Relaxed structures: SrCuFe2F8

In SrCuFe2F8, every Fe atom was replaced by Mg, Mn, Ni or Cd. Each began in the structure of SrCuFe2F8, and the atoms and the lattice relaxed within its symmetry.

SrCuFe2F8 (Cmmm), spin-polarized, relaxed in r2SCAN (VASP):
{"group": "Cmmm", "cell": {"a": 7.062, "b": 7.169, "c": 6.45}, "sites": [["Cu", "2d", 0, 0, 0.5], ["F", "4i", 0, 0.3304, 0], ["F", "4j", 0, 0.3002, 0.5], ["F", "8o", 0.2262, 0, 0.2741], ["Fe", "4l", 0, 0.5, 0.2678], ["Sr", "2a", 0, 0, 0]]}

SrCuFe2F8 (Cmmm), spin-polarized, relaxed in PBEsol (VASP):
{"group": "Cmmm", "cell": {"a": 7.058, "b": 7.25, "c": 6.318}, "sites": [["Cu", "2d", 0, 0, 0.5], ["F", "4i", 0, 0.3298, 0], ["F", "4j", 0, 0.2985, 0.5], ["F", "8o", 0.2254, 0, 0.2765], ["Fe", "4l", 0, 0.5, 0.2733], ["Sr", "2a", 0, 0, 0]]}

SrCuMg2F8 (Cmmm), spin-polarized, relaxed in PBEsol (VASP):
{"group": "Cmmm", "cell": {"a": 6.785, "b": 7.182, "c": 6.433}, "sites": [["Cu", "2d", 0, 0, 0.5], ["F", "4i", 0, 0.3331, 0], ["F", "4j", 0, 0.3158, 0.5], ["F", "8o", 0.2065, 0, 0.2898], ["Mg", "4l", 0, 0.5, 0.2677], ["Sr", "2a", 0, 0, 0]]}

SrCuMn2F8 (Cmmm), spin-polarized, relaxed in PBEsol (VASP):
{"group": "Cmmm", "cell": {"a": 6.936, "b": 7.222, "c": 6.607}, "sites": [["Cu", "2d", 0, 0, 0.5], ["F", "4i", 0, 0.3284, 0], ["F", "4j", 0, 0.3053, 0.5], ["F", "8o", 0.214, 0, 0.2815], ["Mn", "4l", 0, 0.5, 0.2654], ["Sr", "2a", 0, 0, 0]]}

SrCuNi2F8 (Cmmm), spin-polarized, relaxed in PBEsol (VASP):
{"group": "Cmmm", "cell": {"a": 6.76, "b": 7.138, "c": 6.425}, "sites": [["Cu", "2d", 0, 0, 0.5], ["F", "4i", 0, 0.3327, 0], ["F", "4j", 0, 0.3163, 0.5], ["F", "8o", 0.2128, 0, 0.2858], ["Ni", "4l", 0, 0.5, 0.2658], ["Sr", "2a", 0, 0, 0]]}

SrCuCd2F8 (Cmmm), spin-polarized, relaxed in PBEsol (VASP):
{"group": "Cmmm", "cell": {"a": 7.164, "b": 7.471, "c": 6.868}, "sites": [["Cd", "4l", 0, 0.5, 0.266], ["Cu", "2d", 0, 0, 0.5], ["F", "4i", 0, 0.321, 0], ["F", "4j", 0, 0.2982, 0.5], ["F", "8o", 0.1852, 0, 0.2905], ["Sr", "2a", 0, 0, 0]]}

SrCuMn2F8 (Cmmm), held on the lattice of SrCuFe2F8, spin-polarized, relaxed in r2SCAN (VASP) (doubtful):
{"group": "Cmmm", "cell": {"a": 7.059, "b": 7.164, "c": 6.453}, "sites": [["Cu", "2d", 0, 0, 0.5], ["F", "4i", 0, 0.327, 0], ["F", "4j", 0, 0.3037, 0.5], ["F", "8o", 0.2076, 0, 0.2882], ["Mn", "4l", 0, 0.5, 0.2652], ["Sr", "2a", 0, 0, 0]]}

SrCuMn2F8 (Cmmm), held on the lattice of SrCuFe2F8, spin-polarized, relaxed in PBEsol (VASP):
{"group": "Cmmm", "cell": {"a": 7.058, "b": 7.25, "c": 6.318}, "sites": [["Cu", "2d", 0, 0, 0.5], ["F", "4i", 0, 0.3258, 0], ["F", "4j", 0, 0.2988, 0.5], ["F", "8o", 0.2197, 0, 0.2815], ["Mn", "4l", 0, 0.5, 0.265], ["Sr", "2a", 0, 0, 0]]}
